Relaxed structures: TiTa3NbC5

A uniaxial stress strained TiTa3NbC5 along [0001]. Positive strain is tensile. The atoms and the rest of the lattice relaxed, so that the only stress is the imposed one.

TiTa3NbC5 (R3m), -1% uniaxial strain along [0001], relaxed in PBEsol (VASP):
{"group": "R3m", "cell": {"a": 3.134, "c": 37.843}, "sites": [["C", "3a", 0, 0, 0.0989], ["C", "3a", 0, 0, 0.3011], ["C", "3a", 0, 0, 0.4992], ["C", "3a", 0, 0, 0.701], ["C", "3a", 0, 0, 0.8996], ["Nb", "3a", 0, 0, 0.6002], ["Ta", "3a", 0, 0, 0.0013], ["Ta", "3a", 0, 0, 0.1999], ["Ta", "3a", 0, 0, 0.7985], ["Ti", "3a", 0, 0, 0.4001]]}

TiTa3NbC5 (R3m), -2% uniaxial strain along [0001], relaxed in PBEsol (VASP):
{"group": "R3m", "cell": {"a": 3.142, "c": 37.46}, "sites": [["C", "3a", 0, 0, 0.1004], ["C", "3a", 0, 0, 0.2989], ["C", "3a", 0, 0, 0.5008], ["C", "3a", 0, 0, 0.6988], ["C", "3a", 0, 0, 0.9011], ["Nb", "3a", 0, 0, 0.3998], ["Ta", "3a", 0, 0, 0.2016], ["Ta", "3a", 0, 0, 0.8001], ["Ta", "3a", 0, 0, 0.9986], ["Ti", "3a", 0, 0, 0.5999]]}

TiTa3NbC5 (R3m), -3% uniaxial strain along [0001], relaxed in PBEsol (VASP):
{"group": "R3m", "cell": {"a": 3.151, "c": 37.078}, "sites": [["C", "3a", 0, 0, 0.0988], ["C", "3a", 0, 0, 0.3012], ["C", "3a", 0, 0, 0.4992], ["C", "3a", 0, 0, 0.7011], ["C", "3a", 0, 0, 0.8996], ["Nb", "3a", 0, 0, 0.6002], ["Ta", "3a", 0, 0, 0.0015], ["Ta", "3a", 0, 0, 0.2], ["Ta", "3a", 0, 0, 0.7983], ["Ti", "3a", 0, 0, 0.4001]]}

TiTa3NbC5 (R3m), -3% uniaxial strain along [0001], other dimensions held, relaxed in PBEsol (VASP):
{"group": "R3m", "cell": {"a": 3.126, "c": 37.078}, "sites": [["C", "3a", 0, 0, 0.0987], ["C", "3a", 0, 0, 0.3012], ["C", "3a", 0, 0, 0.4992], ["C", "3a", 0, 0, 0.7012], ["C", "3a", 0, 0, 0.8997], ["Nb", "3a", 0, 0, 0.6002], ["Ta", "3a", 0, 0, 0.0015], ["Ta", "3a", 0, 0, 0.1999], ["Ta", "3a", 0, 0, 0.7983], ["Ti", "3a", 0, 0, 0.4001]]}
